Crystal record: RuNiAu2 (P4mm)

This crystal was modelled from FeNiCu2 (P4mm) by replacing Cu by Au, then replacing Fe by Ru.

The geometry is from PBEsol (VASP, 450 eV cutoff) under symmetry constraints. Values from the machine-learned potential PET-OMat-S and r2SCAN (VASP) follow a separate relaxation.

Computing times, on virtual CPUs of a shared Intel Xeon server
Method | k-points | One run
PBEsol (VASP) | 14×14×5 | not given
r2SCAN (VASP) | 14×14×5 | not given
v2-sregTM (VASP) | 14×14×5 | not given
RPA@PBEsol (VASP) | n/a | not given
PET-OMat-S | n/a | under 1 s on 1 CPU
PBEsol+DMFT (w2dynamics) | 12×12×4 | 12 min on 8 CPUs
One run is the wall time to compute the 4-atom cell from scratch, at fixed geometry with those k-points, plus any analysis of its bands, orbitals and charges, which differs between methods. The RPA's time for a cell covers about twenty starts of its program, on the primitive cell and several k-meshes, which count as one run. DMFT's k-points and times are for primitive cells, which can have fewer atoms, and one run covers its bands and all the iterations of its loop.

The properties listed below are for a state with no moment on Ni. The density of states is a broadened average over interpolated bands, and can be 20% or more from the value at the Fermi level itself.

The crystal is tetragonal (P4mm). Its primitive cell in POSCAR format:
RuNiAu2
1.0
2.7282 0 0
0 2.7282 0
0 0 7.7629
Ru Ni Au
1 1 2
Direct
0 0 0.0224
0.5 0.5 0.2245
0 0 0.4659
0.5 0.5 0.7556

Property | Method and value
Formation energy (eV/atom) | PBEsol gives 0.183, PET-OMat-S gives 0.183, r2SCAN gives 0.205
Volume per atom (Å³) | PBEsol gives 14.44, PET-OMat-S gives 15.09, r2SCAN gives 14.81
Bulk modulus (GPa) | PET-OMat-S gives 168
Density of states within 0.4 eV of E_F (states/eV per atom) | PBEsol gives 1.05, r2SCAN gives 1.00

It has no band gap in PBEsol, and the states at the Fermi level are mainly Ru d and Ni d. Dynamical mean-field theory (PBEsol+DMFT in w2dynamics; U = 8.5 eV and J = 0.93 eV on Ni d; U = 4.7 eV and J = 0.62 eV on Ru d) describes the paramagnet at 600 K. Such results depend on U and J. The paramagnet is a Fermi liquid. It has a mass enhancement of 1.5 and no large unscreened d moment.

At 0 K, PET-OMat-S finds no imaginary vibration in a supercell of 64 atoms. In PBEsol it is unstable against its elements. The RPA's numerical error is about 5 meV per atom in a crystal with a clear gap and 15 in one without (40 in a magnetic metal), or at times three times that, so it doesn't resolve smaller differences. Its formation energies count from magnetic elements whose own energies can be 0.1 to 0.2 eV per atom off. In RPA@PBEsol (VASP), at the PBEsol geometry and so with some strain energy, this crystal's formation energy from the elements is 0.213 eV/atom.